Relaxed structures: Pt2GeSi

Films of Pt2GeSi with (100) faces were cut to different thicknesses. Each has the bulk's composition, and bare surfaces. Indices refer to the conventional cell of the ordered crystal (Pmn21). The in-plane lattice was held at the bulk's, and all atoms relaxed.

Pt2GeSi (Pmn21), relaxed in r2SCAN (VASP):
{"group": "Pmn2_1", "cell": {"a": 3.634, "b": 5.741, "c": 6.04}, "sites": [["Ge", "2a", 0, 0.4352, 0.0833], ["Pt", "2a", 0, 0.2355, 0.6944], ["Pt", "2a", 0, 0.7574, 0.8064], ["Si", "2a", 0, 0.9329, 0.4159]]}

The (100) surface of Pt2GeSi (Pmn21), 3.6 Å film, relaxed in r2SCAN (VASP):
8
Lattice="5.7423 0 0 0 6.0404 0 0 0 14.8134" pbc="T T F"
Ge 2.871 0 5.933
Si 0 3.02 6.234
Pt 1.441 1.51 7.407
Pt 4.301 1.51 7.407
Pt 1.441 4.53 7.407
Pt 4.301 4.53 7.407
Si 0 0 8.579
Ge 2.871 3.02 8.88

The (100) surface of Pt2GeSi (Pmn21), 5.4 Å film, relaxed in r2SCAN (VASP):
12
Lattice="5.7423 0 0 0 6.0404 0 0 0 16.6269" pbc="T T F"
Ge 3.242 5.627 6.417
Si 0.375 3.381 6.644
Pt 1.355 1.218 6.69
Pt 4.317 1.813 6.697
Si 5.416 0.477 8.313
Ge 2.588 2.56 8.313
Pt 4.358 4.302 8.313
Pt 1.411 4.829 8.313
Pt 1.355 1.218 9.937
Pt 4.317 1.813 9.93
Si 0.375 3.381 9.983
Ge 3.242 5.627 10.21

The (100) surface of Pt2GeSi (Pmn21), 7.3 Å film, relaxed in r2SCAN (VASP):
16
Lattice="5.7423 0 0 0 6.0404 0 0 0 18.4403" pbc="T T F"
Ge 3.254 5.615 6.302
Si 0.371 3.361 6.646
Pt 1.35 1.219 6.72
Pt 4.275 1.807 6.725
Pt 4.351 4.272 8.242
Pt 1.383 4.843 8.242
Si 5.384 0.5 8.317
Ge 2.557 2.545 8.373
Si 0.359 3.52 10.123
Ge 3.186 5.565 10.068
Pt 1.392 1.252 10.199
Pt 4.359 1.823 10.199
Pt 4.392 4.239 11.721
Pt 1.467 4.827 11.715
Si 5.372 0.34 11.795
Ge 2.488 2.595 12.139
